Relaxed structures: Sn3Si7

The amount of Al in Sn3Si7 was varied, by putting it in place of one Sn atom (next to 4 Sn) in cells of 50 and 20 atoms. In each cell the atoms and the lattice relaxed.

Al substituting for Sn (next to 4 Sn) in Sn3Si7 (I-4m2), 6.67% Al, relaxed in r2SCAN (VASP):
{"group": "I-4", "cell": {"a": 9.006, "c": 29.34}, "sites": [["Al", "2a", 0, 0, 0], ["Si", "2c", 0, 0.5, 0.25], ["Si", "4e", 0, 0, 0.2052], ["Si", "4e", 0, 0, 0.3835], ["Si", "4f", 0, 0.5, 0.6607], ["Si", "8g", 0.0982, 0.2995, 0.8835], ["Si", "8g", 0.0996, 0.2999, 0.7055], ["Si", "8g", 0.0996, 0.2999, 0.2945], ["Si", "8g", 0.1001, 0.8002, 0.7501], ["Si", "8g", 0.1004, 0.8, 0.3393], ["Si", "8g", 0.1004, 0.7993, 0.1607], ["Si", "8g", 0.1008, 0.2986, 0.1164], ["Sn", "4f", 0, 0.5, 0.0633], ["Sn", "8g", 0.0928, 0.8146, 0.9378], ["Sn", "8g", 0.0978, 0.798, 0.5631], ["Sn", "8g", 0.1074, 0.302, 0.5005]]}

Al substituting for Sn (next to 4 Sn) in Sn3Si7 (I-4m2), 6.67% Al, relaxed in PBEsol (VASP):
{"group": "I-4", "cell": {"a": 8.986, "c": 29.265}, "sites": [["Al", "2a", 0, 0, 0], ["Si", "2c", 0, 0.5, 0.25], ["Si", "4e", 0, 0, 0.2052], ["Si", "4e", 0, 0, 0.3834], ["Si", "4f", 0, 0.5, 0.6611], ["Si", "8g", 0.0987, 0.2997, 0.8831], ["Si", "8g", 0.0994, 0.2997, 0.2943], ["Si", "8g", 0.0995, 0.2998, 0.7056], ["Si", "8g", 0.1001, 0.8003, 0.7502], ["Si", "8g", 0.1002, 0.8003, 0.3391], ["Si", "8g", 0.1005, 0.7989, 0.161], ["Si", "8g", 0.1006, 0.299, 0.1168], ["Sn", "4f", 0, 0.5, 0.0633], ["Sn", "8g", 0.0922, 0.8157, 0.9372], ["Sn", "8g", 0.0973, 0.7977, 0.5631], ["Sn", "8g", 0.1091, 0.3026, 0.5006]]}

Al substituting for Sn (next to 4 Sn) in Sn3Si7 (I-4m2), 16.7% Al, relaxed in r2SCAN (VASP):
{"group": "C222", "cell": {"a": 5.641, "b": 29.562, "c": 5.639}, "sites": [["Al", "2a", 0, 0, 0], ["Si", "4g", 0, 0.205, 0], ["Si", "4g", 0, 0.3838, 0], ["Si", "4h", 0, 0.1161, 0.5], ["Si", "4h", 0, 0.2945, 0.5], ["Si", "4k", 0.25, 0.25, 0.2492], ["Si", "8l", 0.2491, 0.3396, 0.7487], ["Sn", "2c", 0, 0.5, 0.5], ["Sn", "8l", 0.2363, 0.0622, 0.236]]}

Al substituting for Sn (next to 4 Sn) in Sn3Si7 (I-4m2), 16.7% Al, relaxed in PBEsol (VASP):
{"group": "C222", "cell": {"a": 5.626, "b": 29.494, "c": 5.626}, "sites": [["Al", "2a", 0, 0, 0], ["Si", "4g", 0, 0.2052, 0], ["Si", "4g", 0, 0.3834, 0], ["Si", "4h", 0, 0.1165, 0.5], ["Si", "4h", 0, 0.2942, 0.5], ["Si", "4k", 0.25, 0.25, 0.2489], ["Si", "8l", 0.2491, 0.3392, 0.7486], ["Sn", "2c", 0, 0.5, 0.5], ["Sn", "8l", 0.236, 0.0626, 0.2356]]}
